Crystal record: TaSn3Te6Se2 (Pm)

TaSn3Te6Se2 was derived from WSn3S6Se2 (Pm; itself made from SnS2 by substitution) by replacing W by Ta, then replacing S by Te.

Method
Structure relaxed by r2SCAN+rVV10 in the program VASP. Also run on that structure: LDA (Quantum ESPRESSO). Relaxed separately: rev-vdW-DF2 (VASP).

Computing times, on virtual CPUs of a shared Intel Xeon server
Method | k-points | One run
r2SCAN+rVV10 (VASP) | 5×9×3 | not given
rev-vdW-DF2 (VASP) | 5×9×3 | not given
LDA (Quantum ESPRESSO) | 5×9×3 | 8.4 min on 16 CPUs
One run is the wall time to compute the 12-atom cell from scratch, at fixed geometry with those k-points, plus any analysis of its bands, orbitals and charges, which differs between methods.

Optical values are for the mean permittivity over polarisations, from direct transitions, broadened by 0.1 eV or more, and lack excitons, local fields and phonons. They have a k-mesh of their own (8×12×4), which can leave them a few per cent off. Free electrons have Gaussian fillings of 0.2 eV here, and an assumed damping of 0.1 eV. In tests on known metals, the reflectance of orange or red light was typically 5 points off, but up to 30 in coloured ones such as copper and gold. In tests on known crystals, the index and extinction at 193 nm were typically 0.1 off, and at times 0.6. The density of states is a broadened average over interpolated bands, and can be 20% or more from the value at the Fermi level itself.

Structure
The crystal is monoclinic (Pm). Its primitive cell in POSCAR format:
TaSn3Te6Se2
1.0
7.1707 0 0.0573
0 3.9002 0
0.0983 0 13.3097
Te Se Sn Ta
6 2 3 1
Direct
0.6898 0 0.2557
0.839 0.5 0.7354
0.9904 0 0.0021
0.1383 0.5 0.2492
0.4839 0.5 0.0048
0.5244 0.5 0.5107
0.9861 0 0.4882
0.3353 0 0.7529
0.6592 0 0.8703
0.3427 0 0.3719
0.1691 0.5 0.8671
0.8417 0.5 0.3917

Properties
Property | r2SCAN+rVV10 | rev-vdW-DF2 | LDA
Formation energy (eV/atom) | −0.270 | −0.206 | n/a
Volume per atom (Å³) | 31.02 | 29.98 | n/a
Reflectance at 589 nm (%) | 35.1 | 43.7 | n/a
Refractive index at 589 nm | 2.93 | 2.96 | n/a
Extinction coefficient at 193 nm | 2.26 | 1.93 | n/a
Density of states within 0.4 eV of E_F (states/eV per atom) | 0.37 | 0.52 | 0.48

It has no band gap in r2SCAN+rVV10.